Relaxed structures: MoCr2

In MoCr2, one Cr atom in 16 was replaced by V, Co or W. All runs used one cell of 24 atoms, in which the atoms and the lattice relaxed.

MoCr2 (Fd-3m), relaxed in r2SCAN-L (VASP):
{"group": "Fd-3m", "origin": 2, "cell": {"a": 6.768}, "sites": [["Cr", "16c", 0, 0, 0], ["Mo", "8b", 0.125, 0.125, 0.625]]}

V substituting for Cr in MoCr2 (Fd-3m), 1 in 16, relaxed in r2SCAN (VASP):
{"group": "R-3m", "cell": {"a": 9.568, "c": 11.756}, "sites": [["Cr", "9e", 0, 0.5, 0], ["Cr", "18g", 0, 0.2519, 0.5], ["Cr", "18h", 0.0837, 0.1674, 0.1714], ["Mo", "6c", 0, 0, 0.3791], ["Mo", "18h", 0.0014, 0.5007, 0.6252], ["V", "3a", 0, 0, 0]]}

V substituting for Cr in MoCr2 (Fd-3m), 1 in 16, relaxed in PBEsol (VASP):
{"group": "R-3m", "cell": {"a": 9.527, "c": 11.7}, "sites": [["Cr", "9e", 0, 0.5, 0], ["Cr", "18g", 0, 0.251, 0.5], ["Cr", "18h", 0.0837, 0.1674, 0.17], ["Mo", "6c", 0, 0, 0.3777], ["Mo", "18h", 0.0005, 0.5003, 0.6249], ["V", "3a", 0, 0, 0]]}

V substituting for Cr in MoCr2 (Fd-3m), 1 in 16, relaxed in r2SCAN-L (VASP):
{"group": "R-3m", "cell": {"a": 9.581, "c": 11.782}, "sites": [["Cr", "9e", 0, 0.5, 0], ["Cr", "18g", 0, 0.2517, 0.5], ["Cr", "18h", 0.0837, 0.1674, 0.1712], ["Mo", "6c", 0, 0, 0.3787], ["Mo", "18h", 0.0013, 0.5006, 0.6252], ["V", "3a", 0, 0, 0]]}

Co substituting for Cr in MoCr2 (Fd-3m), 1 in 16, relaxed in r2SCAN (VASP):
{"group": "R-3m", "cell": {"a": 9.498, "c": 11.772}, "sites": [["Co", "3a", 0, 0, 0], ["Cr", "9e", 0, 0.5, 0], ["Cr", "18g", 0, 0.2508, 0.5], ["Cr", "18h", 0.0828, 0.1657, 0.1692], ["Mo", "6c", 0, 0, 0.3758], ["Mo", "18h", 0.0054, 0.5027, 0.6255]]}

Co substituting for Cr in MoCr2 (Fd-3m), 1 in 16, relaxed in PBEsol (VASP):
{"group": "R-3m", "cell": {"a": 9.462, "c": 11.716}, "sites": [["Co", "3a", 0, 0, 0], ["Cr", "9e", 0, 0.5, 0], ["Cr", "18g", 0, 0.2506, 0.5], ["Cr", "18h", 0.083, 0.166, 0.1683], ["Mo", "6c", 0, 0, 0.3755], ["Mo", "18h", 0.0045, 0.5022, 0.6256]]}

Co substituting for Cr in MoCr2 (Fd-3m), 1 in 16, relaxed in r2SCAN-L (VASP):
{"group": "R-3m", "cell": {"a": 9.515, "c": 11.794}, "sites": [["Co", "3a", 0, 0, 0], ["Cr", "9e", 0, 0.5, 0], ["Cr", "18g", 0, 0.2507, 0.5], ["Cr", "18h", 0.0829, 0.1659, 0.169], ["Mo", "6c", 0, 0, 0.3759], ["Mo", "18h", 0.005, 0.5025, 0.6256]]}

W substituting for Cr in MoCr2 (Fd-3m), 1 in 16, relaxed in r2SCAN (VASP):
{"group": "R-3m", "cell": {"a": 9.597, "c": 11.827}, "sites": [["Cr", "9e", 0, 0.5, 0], ["Cr", "18g", 0, 0.2532, 0.5], ["Cr", "18h", 0.085, 0.17, 0.1754], ["Mo", "6c", 0, 0, 0.3834], ["Mo", "18h", 0.0014, 0.5007, 0.3744], ["W", "3a", 0, 0, 0]]}

W substituting for Cr in MoCr2 (Fd-3m), 1 in 16, relaxed in PBEsol (VASP):
{"group": "R-3m", "cell": {"a": 9.562, "c": 11.759}, "sites": [["Cr", "9e", 0, 0.5, 0], ["Cr", "18g", 0, 0.2518, 0.5], ["Cr", "18h", 0.0849, 0.1698, 0.1745], ["Mo", "6c", 0, 0, 0.381], ["Mo", "18h", 0.0017, 0.5009, 0.3746], ["W", "3a", 0, 0, 0]]}

W substituting for Cr in MoCr2 (Fd-3m), 1 in 16, relaxed in r2SCAN-L (VASP):
{"group": "R-3m", "cell": {"a": 9.617, "c": 11.841}, "sites": [["Cr", "9e", 0, 0.5, 0], ["Cr", "18g", 0, 0.2526, 0.5], ["Cr", "18h", 0.0851, 0.1702, 0.1752], ["Mo", "6c", 0, 0, 0.3821], ["Mo", "18h", 0.0015, 0.5007, 0.3744], ["W", "3a", 0, 0, 0]]}
